Relaxed structures: Cu3SbS4

In Cu3SbS4, one Sb atom in 4 was replaced by Au or Pb. All runs used one cell of 32 atoms, in which the atoms and the lattice relaxed.

Au substituting for Sb in Cu3SbS4 (Pmn21), 1 in 4, relaxed in r2SCAN:
32
Lattice="0 6.505 6.2664 0 -6.4866 6.2473 7.5241 0.0092 6.2568" pbc="T T T"
S 0 -1.144 2.272
Au 0 1.078 3.219
S 1.777 -2.201 5.393
S 3.76 1.207 5.406
S 0 -5.417 5.557
S 0 1.114 5.619
Cu 1.869 -4.315 6.299
Sb 3.761 -1.073 6.252
Cu 0 -1.036 6.287
Cu 1.86 2.143 6.298
Cu 0 5.385 6.31
S 1.937 -4.282 8.53
S 5.587 2.214 8.54
S 0 -1.197 8.574
S 2.019 2.249 8.566
S 3.767 -1.061 8.711
S 3.757 5.435 8.72
Cu 5.694 -2.119 9.347
Cu 3.7 -5.359 9.371
Cu 1.914 -2.212 9.365
Sb 0 1.099 9.376
Cu 3.825 1.136 9.38
Cu 5.61 4.284 9.374
Cu 1.83 4.377 9.356
S 5.747 -2.192 11.649
S 1.797 -2.229 11.653
S 3.764 1.216 11.663
S 5.727 4.267 11.662
Sb 3.763 -1.064 12.509
Cu 5.655 -4.306 12.556
Cu 5.664 2.152 12.554
S 5.505 2.258 14.823

Au substituting for Sb in Cu3SbS4 (Pmn21), 1 in 4, relaxed in PBEsol:
32
Lattice="0 6.4463 6.209 0 -6.43 6.1921 7.4681 0.0082 6.2005" pbc="T T T"
S 0 -1.145 2.257
Au 0 1.07 3.167
S 1.733 -2.201 5.332
S 3.736 1.23 5.354
S 0 -5.38 5.541
S 0 1.095 5.558
Cu 1.856 -4.279 6.235
Sb 3.732 -1.069 6.2
Cu 0 -1.037 6.23
Cu 1.849 2.119 6.234
Cu 0 5.33 6.249
S 1.925 -4.238 8.456
S 0 -1.218 8.482
S 2.035 2.241 8.469
S 5.543 2.2 8.465
S 3.742 -1.045 8.679
S 3.726 5.393 8.687
Cu 3.676 -5.314 9.296
Cu 1.895 -2.174 9.285
Cu 5.642 -2.107 9.267
Sb 0 1.094 9.287
Cu 3.792 1.124 9.305
Cu 1.826 4.331 9.275
Cu 5.573 4.264 9.294
S 1.752 -2.227 11.54
S 5.735 -2.193 11.533
S 5.716 4.212 11.548
S 3.732 1.238 11.554
Cu 5.612 -4.271 12.435
Sb 3.736 -1.061 12.401
Cu 5.619 2.127 12.434
S 5.433 2.25 14.669

Au substituting for Sb in Cu3SbS4 (Pmn21), 1 in 4, relaxed in HISS (doubtful: this method may have relaxed the cell to another structure than the given one):
32
Lattice="0 6.5854 6.3754 0 -6.4316 6.2157 7.5029 0.0769 6.2955" pbc="T T T"
S 0 -1.064 2.117
Au 0 0.847 3.397
S 0 -5.32 5.412
S 1.822 -2.107 5.47
S 3.756 1.201 5.496
S 0 1.389 5.63
Cu 0 -0.792 6.234
Sb 3.744 -1.008 6.263
Cu 0 5.495 6.265
Cu 1.834 -4.304 6.368
Cu 1.893 2.272 6.426
S 1.825 -4.311 8.606
S 0 -0.977 8.598
S 3.735 -1.036 8.627
S 5.678 2.198 8.685
S 1.946 2.351 8.717
S 3.768 5.473 8.707
Cu 1.903 -2.197 9.337
Cu 3.695 -5.318 9.367
Cu 5.727 -1.956 9.413
Sb 0 1.212 9.435
Cu 3.808 1.191 9.447
Cu 5.6 4.311 9.417
Cu 1.776 4.553 9.493
S 1.885 -2.05 11.688
S 5.681 -2.03 11.765
S 3.747 1.278 11.791
S 5.618 4.459 11.768
Sb 3.759 -0.931 12.558
Cu 5.668 -4.227 12.664
Cu 5.61 2.349 12.722
S 5.557 2.428 15.013

Pb substituting for Sb in Cu3SbS4 (Pmn21), 1 in 4, relaxed in r2SCAN:
32
Lattice="0 6.5595 6.2865 0 -6.5529 6.2796 7.5681 0.0033 6.2831" pbc="T T T"
S 0 -1.3 2.257
Pb 0 1.086 3.157
S 1.803 -2.226 5.43
S 3.771 1.194 5.434
S 0 -5.467 5.591
S 0 1.102 5.714
Cu 1.89 -4.365 6.278
Cu 0 -1.095 6.326
Sb 3.786 -1.084 6.282
Cu 1.884 2.184 6.326
Cu 0 5.432 6.286
S 2.058 -4.244 8.535
S 5.51 2.312 8.539
S 0 -1.203 8.623
S 1.997 2.229 8.614
S 3.808 -1.069 8.73
S 3.76 5.487 8.733
Cu 3.756 -5.448 9.438
Cu 1.93 -2.163 9.424
Cu 5.673 -2.184 9.423
Sb 0 1.095 9.428
Cu 3.812 1.108 9.441
Cu 1.895 4.372 9.427
Cu 5.638 4.393 9.428
S 1.822 -2.256 11.71
S 5.765 -2.223 11.713
S 3.797 1.198 11.717
S 5.746 4.3 11.713
Cu 5.678 -4.361 12.561
Sb 3.782 -1.08 12.565
Cu 5.684 2.187 12.609
S 5.571 2.233 14.897

Pb substituting for Sb in Cu3SbS4 (Pmn21), 1 in 4, relaxed in PBEsol:
32
Lattice="0 6.4983 6.2349 0 -6.4911 6.2274 7.5176 0.0036 6.2311" pbc="T T T"
S 0 -1.312 2.231
Pb 0 1.078 3.131
S 1.759 -2.221 5.372
S 3.748 1.221 5.383
S 0 -5.422 5.583
S 0 1.085 5.694
Cu 1.878 -4.327 6.218
Sb 3.761 -1.077 6.232
Cu 0 5.383 6.228
Cu 0 -1.094 6.274
Cu 1.876 2.161 6.27
S 2.063 -4.193 8.455
S 0 -1.226 8.539
S 2.018 2.225 8.527
S 5.454 2.302 8.459
S 3.782 -1.054 8.703
S 3.736 5.44 8.706
Cu 5.633 -2.162 9.344
Cu 1.915 -2.134 9.346
Sb 0 1.09 9.345
Cu 1.884 4.333 9.348
Cu 3.731 -5.396 9.364
Cu 3.787 1.098 9.368
Cu 5.603 4.361 9.35
S 1.776 -2.249 11.601
S 5.758 -2.218 11.603
S 3.77 1.224 11.614
S 5.742 4.246 11.605
Cu 5.64 -4.323 12.449
Sb 3.756 -1.074 12.463
Cu 5.641 2.164 12.501
S 5.5 2.229 14.758

Pb substituting for Sb in Cu3SbS4 (Pmn21), 1 in 4, relaxed in HSE06:
32
Lattice="0 6.6063 6.3121 0 -6.6 6.3055 7.6089 0.0032 6.3088" pbc="T T T"
S 0 -1.241 2.286
Pb 0 1.101 3.162
S 0 -5.474 5.55
S 1.857 -2.217 5.482
S 3.793 1.135 5.469
S 0 1.141 5.668
Cu 1.913 -4.404 6.317
Sb 3.804 -1.098 6.299
Cu 0 -1.05 6.347
Cu 0 5.516 6.312
Cu 1.898 2.188 6.357
S 2.03 -4.304 8.601
S 5.578 2.299 8.605
S 0 -1.149 8.679
S 3.828 -1.107 8.691
S 1.957 2.221 8.678
S 3.781 5.496 8.695
Cu 3.778 -5.522 9.457
Cu 1.939 -2.182 9.463
Cu 5.717 -2.19 9.463
Sb 0 1.103 9.468
Cu 3.831 1.081 9.46
Cu 1.892 4.413 9.466
Cu 5.67 4.421 9.467
S 1.88 -2.244 11.789
S 5.751 -2.214 11.791
S 3.816 1.138 11.778
S 5.728 4.359 11.792
Cu 5.696 -4.4 12.625
Sb 3.805 -1.095 12.607
Cu 5.71 2.192 12.666
S 5.652 2.224 14.987

Pb substituting for Sb in Cu3SbS4 (Pmn21), 1 in 4, relaxed in HISS:
32
Lattice="0 6.5817 6.2903 0 -6.5765 6.2849 7.582 0.0026 6.2876" pbc="T T T"
S 0 -1.211 2.288
Pb 0 1.101 3.151
S 0 -5.449 5.509
S 1.867 -2.201 5.473
S 3.78 1.11 5.457
S 0 1.141 5.622
Cu 1.908 -4.389 6.301
Sb 3.791 -1.097 6.275
Cu 0 -1.037 6.325
Cu 1.891 2.178 6.336
Cu 0 5.503 6.295
S 2.007 -4.302 8.582
S 3.811 -1.109 8.637
S 5.575 2.277 8.585
S 3.771 5.47 8.64
S 0 -1.123 8.656
S 1.934 2.205 8.656
Cu 3.766 -5.509 9.424
Cu 1.929 -2.179 9.433
Cu 5.698 -2.18 9.432
Sb 0 1.101 9.434
Cu 3.816 1.07 9.427
Cu 1.884 4.399 9.435
Cu 5.653 4.401 9.436
S 3.802 1.112 11.745
S 1.887 -2.228 11.756
S 5.715 -2.198 11.76
S 5.695 4.351 11.759
Cu 5.674 -4.387 12.589
Sb 3.791 -1.094 12.562
Cu 5.691 2.18 12.624
S 5.648 2.208 14.943
